Crystal record: Li2InGaSe4 (I-42m)

This crystal was built from CuInSe2 (I-42m) by replacing 50% of the In by Ga in an ordered pattern, then replacing Cu by Li.

Method
VASP relaxed the cell in PBEsol, with PBE PAW potentials (Li_sv, Ga_d, Se, In_d), a 520 eV cutoff, Gaussian smearing of 0.02 eV. That geometry also served for G0W0@r2SCAN (VASP). A copy was also relaxed with the machine-learned potential PET-OMAD-S.

Computing times, on virtual CPUs of a shared AMD EPYC server
Method | k-points | One run
PBEsol (VASP) | 5×5×5 | not given
r2SCAN (GPAW) | 5×5×5 | 2.3 min on 2 CPUs
DD-RSH-CAM (VASP) | 3×3×3 | not given
HSE06 (VASP) | 3×3×3 | not given
G0W0@r2SCAN (VASP) | 3×3×3 | not given
evGW0@PBEsol (VASP) | 2×2×2 | not given
PET-OMAD-S | n/a | under 1 s on 1 CPU
One run is the wall time to compute the 8-atom cell from scratch, at fixed geometry with those k-points, plus any analysis of its bands, orbitals and charges, which differs between methods. One run of DD-RSH-CAM (VASP) leaves out the run for its permittivity. Semilocal runs correct the energies, forces and stresses of HSE06 (VASP) for a coarse k-mesh, and a single run's time leaves them out.

An atom moved by 1.6 Å as the cell relaxed, so its bonds may not be those that it was built with. The G0W0@r2SCAN gap is rough, as its basis and k-mesh aren't fully converged.

Structure
The crystal is tetragonal (I-42m). Its primitive cell in POSCAR format:
Li2InGaSe4
1.0
0 -5.889 0
-5.889 0 0
2.9445 -2.9445 -5.3725
Li Se Ga In
2 4 1 1
Direct
0.25 0.75 0.5
0.75 0.25 0.5
0.623 0.3491 0.2261
0.877 0.623 0.7739
0.1509 0.877 0.2261
0.3491 0.1509 0.7739
0.25 0.25 0.5
0.75 0.75 0.5

Stability
At 0 K, PBEsol finds no imaginary vibration at the zone centre.

Properties
Property | Method and value
Band gap (eV) | PBEsol gives 0.86, G0W0@r2SCAN gives 2.11
Formation energy (eV/atom) | PBEsol gives −0.739, PET-OMAD-S gives −0.743
Volume per atom (Å³) | PBEsol gives 23.29, PET-OMAD-S gives 23.39
Bulk modulus (GPa) | PBEsol gives 18, PET-OMAD-S gives 16

In PBEsol the gap is direct; the valence edge is mainly Se p; the conduction edge is mainly Se p and In s. The self-consistent evGW0@PBEsol in the program VASP gives a band gap of 1.86 eV. The hybrid HSE06 in the program VASP disagrees on the volume per atom, giving 26.86 Å³.